Relaxed structures: LaNi2Ge2

In LaNi2Ge2, every Ni atom was replaced by Cu or Pt. Each began in the structure of LaNi2Ge2, and the atoms and the lattice relaxed within its symmetry.

LaNi2Ge2 (I4/mmm), relaxed in r2SCAN+rVV10+SOC:
{"group": "I4/mmm", "cell": {"a": 4.168, "c": 9.86}, "sites": [["Ge", "4e", 0, 0, 0.364], ["La", "2a", 0, 0, 0], ["Ni", "4d", 0, 0.5, 0.25]]}

LaCu2Ge2 (I4/mmm), relaxed in r2SCAN+rVV10+SOC:
{"group": "I4/mmm", "cell": {"a": 4.201, "c": 10.119}, "sites": [["Cu", "4d", 0, 0.5, 0.25], ["Ge", "4e", 0, 0, 0.3747], ["La", "2a", 0, 0, 0]]}

LaPt2Ge2 (I4/mmm), unstable to distortion according to a learned potential, relaxed in r2SCAN:
{"group": "I4/mmm", "cell": {"a": 4.428, "c": 10.032}, "sites": [["Ge", "4e", 0, 0, 0.3723], ["La", "2a", 0, 0, 0], ["Pt", "4d", 0, 0.5, 0.25]]}

LaPt2Ge2 (I4/mmm), unstable to distortion according to a learned potential, relaxed in PBEsol:
{"group": "I4/mmm", "cell": {"a": 4.374, "c": 10.036}, "sites": [["Ge", "4e", 0, 0, 0.3742], ["La", "2a", 0, 0, 0], ["Pt", "4d", 0, 0.5, 0.25]]}

LaPt2Ge2 (I4/mmm), unstable to distortion according to a learned potential, relaxed in r2SCAN+rVV10+SOC:
{"group": "I4/mmm", "cell": {"a": 4.396, "c": 10.03}, "sites": [["Ge", "4e", 0, 0, 0.3732], ["La", "2a", 0, 0, 0], ["Pt", "4d", 0, 0.5, 0.25]]}

LaPt2Ge2 (I4/mmm), held on the lattice of LaNi2Ge2, relaxed in r2SCAN:
{"group": "I4/mmm", "cell": {"a": 4.184, "c": 9.897}, "sites": [["Ge", "4e", 0, 0, 0.3807], ["La", "2a", 0, 0, 0], ["Pt", "4d", 0, 0.5, 0.25]]}

LaPt2Ge2 (I4/mmm), held on the lattice of LaNi2Ge2, relaxed in PBEsol:
{"group": "I4/mmm", "cell": {"a": 4.153, "c": 9.785}, "sites": [["Ge", "4e", 0, 0, 0.3813], ["La", "2a", 0, 0, 0], ["Pt", "4d", 0, 0.5, 0.25]]}

LaPt2Ge2 (I4/mmm), held on the lattice of LaNi2Ge2, relaxed in r2SCAN+rVV10+SOC:
{"group": "I4/mmm", "cell": {"a": 4.168, "c": 9.86}, "sites": [["Ge", "4e", 0, 0, 0.381], ["La", "2a", 0, 0, 0], ["Pt", "4d", 0, 0.5, 0.25]]}
